Relaxed structures from a DFT study of Ta on Si's site in Si (Fd-3m); Ta relaxed off the site

They can include metastable forms, forms that only their symmetry keeps from distorting, and reference structures, such as a clean host or a free molecule. Many lattices were held, and may come from another functional.

A supercell with the defect (63 Si and 1 Ta atoms, charge +1), relaxed in r2SCAN:
64
Lattice="0 0 10.8796 0 -10.8796 0 10.8796 0 0" pbc="T T T"
Si 8.772 -7.404 0.642
Si 3.476 -2.108 0.642
Si 6.114 -10.196 0.678
Si 3.31 -7.57 0.69
Si 0.684 -4.766 0.679
Si 6.108 -4.772 0.664
Si 8.871 -2.009 0.658
Ta 0.207 -10.672 1.155
Si 4.771 -8.824 2.042
Si 2.056 -6.109 2.042
Si 7.46 -6.079 2.048
Si 4.801 -3.42 2.048
Si 10.22 -3.383 2.022
Si 7.497 -0.66 2.022
Si 10.167 -8.591 2.075
Si 2.289 -0.713 2.075
Si 8.871 -10.176 3.371
Si 6.121 -7.459 3.402
Si 3.421 -4.759 3.402
Si 8.849 -4.733 3.393
Si 0.704 -2.009 3.371
Si 6.147 -2.031 3.393
Si 3.476 -10.16 3.47
Si 0.72 -7.404 3.47
Si 10.22 -0.66 4.745
Si 2.044 -8.836 4.783
Si 7.483 -8.816 4.759
Si 4.754 -6.126 4.783
Si 10.194 -6.079 4.782
Si 2.064 -3.397 4.759
Si 7.483 -3.397 4.759
Si 4.801 -0.686 4.782
Si 0.684 -10.196 6.128
Si 6.108 -10.182 6.134
Si 8.84 -7.459 6.122
Si 0.698 -4.772 6.134
Si 6.122 -4.758 6.12
Si 3.421 -2.04 6.122
Si 8.849 -2.031 6.095
Si 3.396 -7.484 6.152
Si 10.194 -3.42 7.441
Si 7.46 -0.686 7.441
Si 4.709 -8.861 7.533
Si 10.2 -8.824 7.472
Si 2.019 -6.171 7.533
Si 7.459 -6.126 7.487
Si 4.754 -3.421 7.487
Si 2.056 -0.68 7.472
Si 8.772 -10.16 8.766
Si 6.09 -7.485 8.846
Si 3.396 -4.79 8.846
Si 8.84 -4.76 8.821
Si 0.72 -2.108 8.766
Si 6.12 -2.04 8.821
Si 3.311 -10.207 8.931
Si 0.673 -7.57 8.932
Si 10.166 -0.714 9.954
Si 7.459 -8.836 10.198
Si 4.708 -6.172 10.223
Si 10.2 -6.11 10.186
Si 2.044 -3.421 10.198
Si 7.483 -3.397 10.178
Si 4.77 -0.68 10.186
Si 1.798 -9.083 10.444

A supercell with the defect (215 Si and 1 Ta atoms, charge +1), relaxed in r2SCAN:
216
Lattice="0 0 16.3194 0 -16.3194 0 16.3194 0 0" pbc="T T T"
Si 14.201 -12.836 0.645
Si 3.484 -2.119 0.645
Si 6.12 -15.646 0.686
Si 11.55 -15.632 0.672
Si 3.303 -13.017 0.697
Si 8.833 -12.919 0.679
Si 0.674 -10.2 0.686
Si 6.086 -10.233 0.684
Si 11.534 -10.173 0.672
Si 3.401 -7.487 0.679
Si 8.835 -7.485 0.675
Si 14.279 -7.478 0.678
Si 0.688 -4.77 0.672
Si 6.146 -4.786 0.672
Si 11.576 -4.744 0.672
Si 8.842 -2.041 0.678
Si 14.321 -1.999 0.662
Ta 0.211 -16.109 1.149
Si 4.772 -14.27 2.044
Si 10.194 -14.274 2.04
Si 7.48 -11.556 2.043
Si 2.049 -11.547 2.044
Si 12.876 -11.512 2.049
Si 4.763 -8.839 2.043
Si 10.191 -8.824 2.043
Si 15.638 -8.833 2.041
Si 2.044 -6.125 2.04
Si 7.495 -6.128 2.043
Si 12.927 -6.109 2.034
Si 4.807 -3.443 2.049
Si 10.21 -3.392 2.034
Si 15.658 -3.39 2.021
Si 7.486 -0.681 2.041
Si 12.929 -0.661 2.021
Si 15.609 -14.025 2.07
Si 2.294 -0.709 2.07
Si 8.842 -15.638 3.401
Si 14.321 -15.622 3.358
Si 6.128 -12.912 3.407
Si 11.551 -12.909 3.396
Si 3.408 -10.192 3.407
Si 8.839 -10.194 3.401
Si 14.276 -10.185 3.403
Si 0.682 -7.478 3.401
Si 6.126 -7.48 3.401
Si 11.563 -7.468 3.396
Si 3.411 -4.769 3.396
Si 8.852 -4.757 3.396
Si 14.287 -4.746 3.392
Si 0.698 -1.999 3.358
Si 6.135 -2.044 3.403
Si 11.574 -2.033 3.392
Si 3.484 -15.605 3.478
Si 0.715 -12.836 3.478
Si 12.939 -14.254 4.74
Si 2.065 -3.38 4.74
Si 2.047 -14.272 4.783
Si 7.485 -14.277 4.765
Si 4.763 -11.556 4.766
Si 10.196 -11.553 4.767
Si 15.631 -11.512 4.804
Si 2.042 -8.834 4.765
Si 7.479 -8.84 4.767
Si 12.918 -8.826 4.762
Si 4.766 -6.123 4.767
Si 10.203 -6.116 4.761
Si 15.645 -6.109 4.753
Si 7.493 -3.401 4.762
Si 12.925 -3.394 4.754
Si 4.807 -0.688 4.804
Si 10.21 -0.673 4.753
Si 15.658 -0.661 4.751
Si 0.688 -15.632 6.13
Si 6.146 -15.632 6.146
Si 11.576 -15.632 6.103
Si 3.409 -12.911 6.136
Si 8.838 -12.914 6.126
Si 14.284 -12.909 6.128
Si 0.688 -10.173 6.146
Si 6.12 -10.2 6.128
Si 11.56 -10.191 6.12
Si 3.405 -7.482 6.126
Si 8.842 -7.478 6.12
Si 14.284 -7.468 6.117
Si 6.128 -4.76 6.12
Si 11.564 -4.756 6.115
Si 0.688 -4.744 6.103
Si 3.411 -2.036 6.128
Si 8.852 -2.036 6.117
Si 14.287 -2.033 6.105
Si 4.764 -14.279 7.492
Si 10.203 -14.275 7.476
Si 15.639 -14.274 7.485
Si 2.04 -11.555 7.492
Si 7.474 -11.562 7.491
Si 12.912 -11.553 7.484
Si 4.757 -8.845 7.491
Si 10.197 -8.838 7.483
Si 15.636 -8.824 7.488
Si 2.044 -6.116 7.476
Si 7.481 -6.122 7.483
Si 12.919 -6.116 7.476
Si 4.766 -3.407 7.484
Si 10.203 -3.4 7.476
Si 15.645 -3.392 7.469
Si 2.044 -0.68 7.485
Si 7.495 -0.683 7.488
Si 12.927 -0.673 7.469
Si 3.401 -15.639 8.846
Si 8.835 -15.635 8.845
Si 14.279 -15.638 8.838
Si 0.681 -12.919 8.846
Si 11.553 -12.914 8.841
Si 8.836 -10.199 8.843
Si 14.278 -10.194 8.84
Si 0.685 -7.485 8.845
Si 6.121 -7.484 8.843
Si 11.559 -7.478 8.837
Si 3.405 -4.766 8.841
Si 8.842 -4.761 8.837
Si 14.284 -4.757 8.827
Si 0.682 -2.041 8.838
Si 6.126 -2.041 8.84
Si 11.563 -2.036 8.827
Si 6.113 -12.92 8.857
Si 3.4 -10.207 8.857
Si 2.036 -14.283 10.207
Si 7.459 -14.286 10.22
Si 12.915 -14.277 10.194
Si 4.747 -11.572 10.224
Si 10.188 -11.562 10.206
Si 15.636 -11.556 10.2
Si 2.033 -8.86 10.22
Si 7.474 -8.845 10.206
Si 12.913 -8.84 10.2
Si 4.757 -6.131 10.206
Si 10.197 -6.122 10.198
Si 15.636 -6.128 10.184
Si 2.042 -3.404 10.194
Si 7.479 -3.406 10.2
Si 12.918 -3.401 10.186
Si 4.763 -0.683 10.2
Si 10.191 -0.683 10.184
Si 15.638 -0.681 10.194
Si 11.534 -15.632 11.533
Si 0.688 -4.786 11.533
Si 14.276 -2.044 11.544
Si 0.674 -15.646 11.559
Si 6.086 -15.644 11.593
Si 3.384 -12.936 11.59
Si 8.823 -12.92 11.566
Si 14.272 -12.912 11.551
Si 0.676 -10.233 11.593
Si 6.113 -10.207 11.567
Si 11.551 -10.2 11.559
Si 3.4 -7.497 11.566
Si 8.836 -7.484 11.559
Si 14.278 -7.48 11.554
Si 6.12 -4.769 11.559
Si 11.56 -4.76 11.551
Si 3.408 -2.048 11.551
Si 8.839 -2.041 11.554
Si 10.188 -14.279 12.916
Si 15.635 -14.27 12.908
Si 7.455 -11.572 12.932
Si 12.914 -11.556 12.917
Si 4.747 -8.864 12.932
Si 10.188 -8.845 12.922
Si 15.636 -8.839 12.916
Si 2.04 -6.131 12.916
Si 7.474 -6.131 12.922
Si 12.912 -6.123 12.914
Si 4.763 -3.405 12.917
Si 10.196 -3.407 12.914
Si 15.631 -3.443 12.872
Si 2.049 -0.684 12.908
Si 7.48 -0.683 12.916
Si 12.876 -0.688 12.872
Si 4.697 -14.307 12.982
Si 2.012 -11.621 12.982
Si 14.201 -15.605 14.195
Si 0.715 -2.119 14.195
Si 8.833 -15.639 14.278
Si 6.09 -12.936 14.295
Si 11.544 -12.911 14.27
Si 3.384 -10.23 14.295
Si 8.823 -10.207 14.279
Si 14.272 -10.192 14.272
Si 0.681 -7.487 14.278
Si 6.113 -7.497 14.279
Si 11.553 -7.482 14.274
Si 3.409 -4.776 14.27
Si 8.838 -4.766 14.274
Si 14.284 -4.769 14.268
Si 6.128 -2.048 14.272
Si 11.551 -2.036 14.268
Si 3.303 -15.657 14.376
Si 0.663 -13.017 14.376
Si 15.609 -0.709 15.385
Si 7.472 -14.283 15.643
Si 12.897 -14.272 15.632
Si 10.188 -11.555 15.64
Si 15.635 -11.547 15.63
Si 7.459 -8.86 15.646
Si 2.036 -8.847 15.643
Si 12.915 -8.834 15.637
Si 4.764 -6.131 15.64
Si 10.203 -6.116 15.636
Si 15.639 -6.125 15.635
Si 2.047 -3.422 15.632
Si 7.485 -3.404 15.637
Si 12.939 -3.38 15.614
Si 4.772 -0.684 15.63
Si 10.194 -0.68 15.635
Si 4.697 -11.621 15.667
Si 1.792 -14.527 15.888

A supercell with the defect (63 Si and 1 Ta atoms, charge +1), relaxed in HSE06 with r2SCAN's correction to the forces for the k-mesh:
64
Lattice="0 0 10.8634 0 -10.8634 0 10.8634 0 0" pbc="T T T"
Si 8.754 -7.395 0.639
Si 3.469 -2.111 0.638
Si 6.101 -10.186 0.679
Si 3.298 -7.567 0.688
Si 0.678 -4.764 0.679
Si 6.096 -4.768 0.662
Si 8.857 -2.008 0.66
Ta 0.193 -10.672 1.165
Si 4.758 -8.812 2.041
Si 2.049 -6.102 2.041
Si 7.443 -6.071 2.047
Si 4.79 -3.417 2.047
Si 10.198 -3.381 2.022
Si 7.481 -0.661 2.022
Si 10.152 -8.576 2.068
Si 2.285 -0.707 2.066
Si 8.858 -10.165 3.363
Si 6.108 -7.452 3.396
Si 3.414 -4.756 3.396
Si 8.832 -4.731 3.389
Si 0.698 -2.007 3.363
Si 6.135 -2.032 3.388
Si 3.468 -10.146 3.466
Si 0.718 -7.395 3.466
Si 10.199 -0.661 4.74
Si 2.035 -8.825 4.78
Si 7.469 -8.804 4.752
Si 4.742 -6.119 4.778
Si 10.174 -6.071 4.778
Si 2.057 -3.391 4.751
Si 7.466 -3.394 4.754
Si 4.789 -0.687 4.776
Si 0.679 -10.186 6.12
Si 6.096 -10.169 6.124
Si 3.387 -7.477 6.144
Si 8.825 -7.452 6.113
Si 0.696 -4.768 6.125
Si 6.109 -4.755 6.111
Si 3.414 -2.039 6.112
Si 8.833 -2.032 6.085
Si 10.173 -3.416 7.431
Si 7.444 -0.687 7.431
Si 4.695 -8.851 7.526
Si 10.18 -8.812 7.463
Si 2.01 -6.166 7.526
Si 7.442 -6.119 7.479
Si 4.742 -3.418 7.479
Si 2.049 -0.681 7.463
Si 8.755 -10.146 8.753
Si 6.077 -7.478 8.833
Si 3.387 -4.789 8.833
Si 8.825 -4.756 8.807
Si 0.718 -2.111 8.752
Si 6.109 -2.04 8.807
Si 3.299 -10.195 8.922
Si 0.67 -7.567 8.923
Si 10.153 -0.708 9.937
Si 7.441 -8.825 10.186
Si 4.694 -6.166 10.21
Si 10.18 -6.103 10.171
Si 2.035 -3.42 10.185
Si 7.47 -3.391 10.164
Si 4.758 -0.681 10.171
Si 1.782 -9.08 10.439

A supercell with the defect (63 Si and 1 Ta atoms, charge +1), relaxed in PBEsol with r2SCAN's correction to the forces for the k-mesh:
64
Lattice="0 0 10.8716 0 -10.8716 0 10.8716 0 0" pbc="T T T"
Si 8.759 -7.395 0.635
Si 3.478 -2.114 0.635
Si 8.878 -1.995 0.647
Si 6.106 -10.192 0.678
Si 3.277 -7.596 0.679
Si 0.681 -4.767 0.678
Si 6.097 -4.776 0.658
Ta 0.145 -10.728 1.214
Si 4.762 -8.814 2.037
Si 10.183 -8.577 2.047
Si 2.056 -6.108 2.037
Si 10.214 -3.372 2.017
Si 2.293 -0.687 2.047
Si 7.498 -0.656 2.017
Si 7.451 -6.072 2.051
Si 4.798 -3.419 2.051
Si 8.878 -10.162 3.353
Si 6.114 -7.455 3.4
Si 3.418 -4.759 3.4
Si 8.845 -4.726 3.386
Si 0.712 -1.995 3.353
Si 6.148 -2.029 3.386
Si 3.478 -10.15 3.472
Si 0.723 -7.395 3.472
Si 10.214 -0.656 4.732
Si 2.039 -8.831 4.783
Si 7.478 -8.813 4.753
Si 4.746 -6.124 4.785
Si 10.18 -6.072 4.78
Si 2.056 -3.392 4.753
Si 7.475 -3.395 4.755
Si 4.798 -0.69 4.78
Si 0.681 -10.192 6.124
Si 6.097 -10.172 6.134
Si 8.83 -7.455 6.116
Si 0.701 -4.776 6.134
Si 6.117 -4.756 6.113
Si 3.418 -2.043 6.116
Si 8.845 -2.029 6.083
Si 3.39 -7.484 6.154
Si 10.18 -3.419 7.432
Si 7.451 -0.69 7.432
Si 4.687 -8.862 7.544
Si 10.193 -8.814 7.469
Si 2.008 -6.183 7.544
Si 7.445 -6.124 7.485
Si 4.746 -3.425 7.485
Si 2.056 -0.677 7.469
Si 8.759 -10.15 8.752
Si 6.077 -7.484 8.841
Si 3.39 -4.797 8.841
Si 8.83 -4.759 8.812
Si 0.723 -2.114 8.752
Si 6.114 -2.043 8.812
Si 3.277 -10.194 8.953
Si 0.68 -7.596 8.953
Si 10.183 -0.687 9.938
Si 7.448 -8.831 10.192
Si 4.687 -6.183 10.223
Si 10.193 -6.108 10.174
Si 2.039 -3.422 10.192
Si 7.478 -3.392 10.174
Si 4.762 -0.677 10.174
Si 1.723 -9.147 10.508
